Relaxed structures: Si

One point defect at a time was put into pure Si: Si vacancy; Cu interstitial; H interstitial. The perfect cell has 32 atoms. Its lattice was held, and the atoms relaxed.

A neutral H interstitial in Si (Fd-3m), 32-atom cell, relaxed in PBEsol (ABINIT):
{"group": "R-3m", "cell": {"a": 15.362, "c": 9.407}, "sites": [["H", "3b", 0, 0, 0.5], ["Si", "6c", 0, 0, 0.3287], ["Si", "18h", 0.0005, 0.5002, 0.3759], ["Si", "18h", 0.0839, 0.1678, 0.0387], ["Si", "18h", 0.086, 0.1721, 0.2866], ["Si", "36i", 0.0006, 0.2507, 0.6247]]}
